Relaxed structures: Zr2S

In Zr2S, one Zr atom in 16 was replaced by Mo, Sn or Hf. All runs used one cell of 24 atoms, in which the atoms and the lattice relaxed.

Mo substituting for Zr in Zr2S (P63/mmc), 1 in 16, relaxed in r2SCAN:
{"group": "P3m1", "cell": {"a": 6.837, "c": 11.882}, "sites": [["Mo", "1a", 0, 0, 0.11], ["S", "1b", "1/3", "2/3", 0.2507], ["S", "1b", "1/3", "2/3", 0.7536], ["S", "3d", 0.3254, 0.1627, 0.2444], ["S", "3d", 0.3306, 0.1653, 0.7506], ["Zr", "1a", 0, 0, 0.3969], ["Zr", "1c", "2/3", "1/3", 0.6028], ["Zr", "1c", "2/3", "1/3", 0.8926], ["Zr", "3d", 0.1627, 0.3255, 0.9003], ["Zr", "3d", 0.1674, 0.3347, 0.6031], ["Zr", "3d", 0.5004, 0.0007, 0.3953], ["Zr", "3d", 0.5025, 0.0049, 0.1042]]}

Mo substituting for Zr in Zr2S (P63/mmc), 1 in 16, relaxed in PBEsol:
{"group": "P3m1", "cell": {"a": 6.746, "c": 11.784}, "sites": [["Mo", "1a", 0, 0, 0.1099], ["S", "1b", "1/3", "2/3", 0.2507], ["S", "1b", "1/3", "2/3", 0.754], ["S", "3d", 0.3237, 0.1618, 0.2444], ["S", "3d", 0.3305, 0.1653, 0.7504], ["Zr", "1a", 0, 0, 0.3969], ["Zr", "1c", "2/3", "1/3", 0.6041], ["Zr", "1c", "2/3", "1/3", 0.8918], ["Zr", "3d", 0.1627, 0.3254, 0.8996], ["Zr", "3d", 0.1676, 0.3353, 0.6041], ["Zr", "3d", 0.5005, 0.0011, 0.394], ["Zr", "3d", 0.5022, 0.0044, 0.1051]]}

Mo substituting for Zr in Zr2S (P63/mmc), 1 in 16, relaxed in r2SCAN+SOC:
{"group": "P3m1", "cell": {"a": 6.838, "c": 11.88}, "sites": [["Mo", "1a", 0, 0, 0.1099], ["S", "1b", "1/3", "2/3", 0.2506], ["S", "1b", "1/3", "2/3", 0.7536], ["S", "3d", 0.3254, 0.1627, 0.2444], ["S", "3d", 0.3306, 0.1653, 0.7506], ["Zr", "1a", 0, 0, 0.3969], ["Zr", "1c", "2/3", "1/3", 0.6028], ["Zr", "1c", "2/3", "1/3", 0.8926], ["Zr", "3d", 0.1627, 0.3255, 0.9003], ["Zr", "3d", 0.1674, 0.3347, 0.603], ["Zr", "3d", 0.5003, 0.0007, 0.3953], ["Zr", "3d", 0.5025, 0.0049, 0.1042]]}

Mo substituting for Zr in Zr2S (P63/mmc), 1 in 16, relaxed in HSE06:
{"group": "P3m1", "cell": {"a": 6.799, "c": 11.833}, "sites": [["Mo", "1a", 0, 0, 0.1128], ["S", "1b", "1/3", "2/3", 0.2507], ["S", "1b", "1/3", "2/3", 0.7534], ["S", "3d", 0.3258, 0.1629, 0.2445], ["S", "3d", 0.3303, 0.1651, 0.7504], ["Zr", "1a", 0, 0, 0.3962], ["Zr", "1c", "2/3", "1/3", 0.6032], ["Zr", "1c", "2/3", "1/3", 0.8917], ["Zr", "3d", 0.1626, 0.3252, 0.8997], ["Zr", "3d", 0.1673, 0.3346, 0.6032], ["Zr", "3d", 0.5003, 0.0007, 0.395], ["Zr", "3d", 0.5025, 0.0051, 0.1045]]}

Sn substituting for Zr in Zr2S (P63/mmc), 1 in 16, relaxed in r2SCAN:
{"group": "P3m1", "cell": {"a": 6.869, "c": 12.039}, "sites": [["S", "1b", "1/3", "2/3", 0.2493], ["S", "1b", "1/3", "2/3", 0.7459], ["S", "3d", 0.3339, 0.1669, 0.7513], ["S", "3d", 0.3397, 0.1699, 0.2592], ["Sn", "1a", 0, 0, 0.0656], ["Zr", "1a", 0, 0, 0.3992], ["Zr", "1c", "2/3", "1/3", 0.604], ["Zr", "1c", "2/3", "1/3", 0.8971], ["Zr", "3d", 0.0004, 0.5002, 0.3996], ["Zr", "3d", 0.1657, 0.3315, 0.6035], ["Zr", "3d", 0.1715, 0.343, 0.8922], ["Zr", "3d", 0.5031, 0.0062, 0.1072]]}

Sn substituting for Zr in Zr2S (P63/mmc), 1 in 16, relaxed in PBEsol:
{"group": "P3m1", "cell": {"a": 6.777, "c": 11.933}, "sites": [["S", "1b", "1/3", "2/3", 0.2495], ["S", "1b", "1/3", "2/3", 0.7457], ["S", "3d", 0.334, 0.167, 0.7511], ["S", "3d", 0.3397, 0.1698, 0.2587], ["Sn", "1a", 0, 0, 0.0692], ["Zr", "1a", 0, 0, 0.3988], ["Zr", "1c", "2/3", "1/3", 0.6047], ["Zr", "1c", "2/3", "1/3", 0.8958], ["Zr", "3d", 0.0012, 0.5006, 0.3984], ["Zr", "3d", 0.1656, 0.3312, 0.6047], ["Zr", "3d", 0.1711, 0.3422, 0.8915], ["Zr", "3d", 0.503, 0.006, 0.1077]]}

Sn substituting for Zr in Zr2S (P63/mmc), 1 in 16, relaxed in r2SCAN+SOC:
{"group": "P3m1", "cell": {"a": 6.87, "c": 12.037}, "sites": [["S", "1b", "1/3", "2/3", 0.2494], ["S", "1b", "1/3", "2/3", 0.7459], ["S", "3d", 0.3339, 0.1669, 0.7513], ["S", "3d", 0.3398, 0.1699, 0.2592], ["Sn", "1a", 0, 0, 0.0655], ["Zr", "1a", 0, 0, 0.3992], ["Zr", "1c", "2/3", "1/3", 0.604], ["Zr", "1c", "2/3", "1/3", 0.8971], ["Zr", "3d", 0.0004, 0.5002, 0.3996], ["Zr", "3d", 0.1657, 0.3314, 0.6035], ["Zr", "3d", 0.1716, 0.3432, 0.8921], ["Zr", "3d", 0.5031, 0.0062, 0.1072]]}

Sn substituting for Zr in Zr2S (P63/mmc), 1 in 16, relaxed in HSE06:
{"group": "P3m1", "cell": {"a": 6.833, "c": 11.981}, "sites": [["S", "1b", "1/3", "2/3", 0.2494], ["S", "1b", "1/3", "2/3", 0.7462], ["S", "3d", 0.3341, 0.167, 0.7513], ["S", "3d", 0.3394, 0.1697, 0.2587], ["Sn", "1a", 0, 0, 0.0659], ["Zr", "1a", 0, 0, 0.3991], ["Zr", "1c", "2/3", "1/3", 0.6042], ["Zr", "1c", "2/3", "1/3", 0.8973], ["Zr", "3d", 0.0001, 0.5, 0.3993], ["Zr", "3d", 0.1658, 0.3317, 0.6037], ["Zr", "3d", 0.1715, 0.343, 0.8919], ["Zr", "3d", 0.5027, 0.0055, 0.1076]]}

Hf substituting for Zr in Zr2S (P63/mmc), 1 in 16, relaxed in r2SCAN:
{"group": "P3m1", "cell": {"a": 6.885, "c": 11.911}, "sites": [["Hf", "1a", 0, 0, 0.102], ["S", "1b", "1/3", "2/3", 0.2501], ["S", "1b", "1/3", "2/3", 0.7505], ["S", "3d", 0.3313, 0.1656, 0.2491], ["S", "3d", 0.3329, 0.1665, 0.7503], ["Zr", "1a", 0, 0, 0.3975], ["Zr", "1c", "2/3", "1/3", 0.6029], ["Zr", "1c", "2/3", "1/3", 0.8971], ["Zr", "3d", 0.0001, 0.5, 0.1027], ["Zr", "3d", 0.1664, 0.3327, 0.898], ["Zr", "3d", 0.1668, 0.3335, 0.6029], ["Zr", "3d", 0.5, 0.0001, 0.3969]]}

Hf substituting for Zr in Zr2S (P63/mmc), 1 in 16, relaxed in PBEsol:
{"group": "P3m1", "cell": {"a": 6.798, "c": 11.805}, "sites": [["Hf", "1a", 0, 0, 0.1032], ["S", "1b", "1/3", "2/3", 0.25], ["S", "1b", "1/3", "2/3", 0.7506], ["S", "3d", 0.3316, 0.1658, 0.2493], ["S", "3d", 0.333, 0.1665, 0.7503], ["Zr", "1a", 0, 0, 0.3962], ["Zr", "1c", "2/3", "1/3", 0.6043], ["Zr", "1c", "2/3", "1/3", 0.8958], ["Zr", "3d", 0.0001, 0.5, 0.104], ["Zr", "3d", 0.1663, 0.3327, 0.8966], ["Zr", "3d", 0.1668, 0.3336, 0.6043], ["Zr", "3d", 0.5001, 0.0002, 0.3955]]}

Hf substituting for Zr in Zr2S (P63/mmc), 1 in 16, relaxed in r2SCAN+SOC:
{"group": "P3m1", "cell": {"a": 6.885, "c": 11.909}, "sites": [["Hf", "1a", 0, 0, 0.1021], ["S", "1b", "1/3", "2/3", 0.2501], ["S", "1b", "1/3", "2/3", 0.7506], ["S", "3d", 0.3312, 0.1656, 0.2491], ["S", "3d", 0.3329, 0.1665, 0.7503], ["Zr", "1a", 0, 0, 0.3975], ["Zr", "1c", "2/3", "1/3", 0.6029], ["Zr", "1c", "2/3", "1/3", 0.8971], ["Zr", "3d", 0, 0.5, 0.1027], ["Zr", "3d", 0.1663, 0.3326, 0.8981], ["Zr", "3d", 0.1668, 0.3335, 0.6029], ["Zr", "3d", 0.5001, 0.0001, 0.3968]]}

Hf substituting for Zr in Zr2S (P63/mmc), 1 in 16, relaxed in HSE06:
{"group": "P3m1", "cell": {"a": 6.851, "c": 11.86}, "sites": [["Hf", "1a", 0, 0, 0.1018], ["S", "1b", "1/3", "2/3", 0.25], ["S", "1b", "1/3", "2/3", 0.7503], ["S", "3d", 0.3318, 0.1659, 0.2495], ["S", "3d", 0.3331, 0.1665, 0.7503], ["Zr", "1a", 0, 0, 0.3973], ["Zr", "1c", "2/3", "1/3", 0.6032], ["Zr", "1c", "2/3", "1/3", 0.897], ["Zr", "3d", 0, 0.5, 0.3967], ["Zr", "3d", 0.0001, 0.5001, 0.103], ["Zr", "3d", 0.1666, 0.3331, 0.8975], ["Zr", "3d", 0.1667, 0.3334, 0.6032]]}
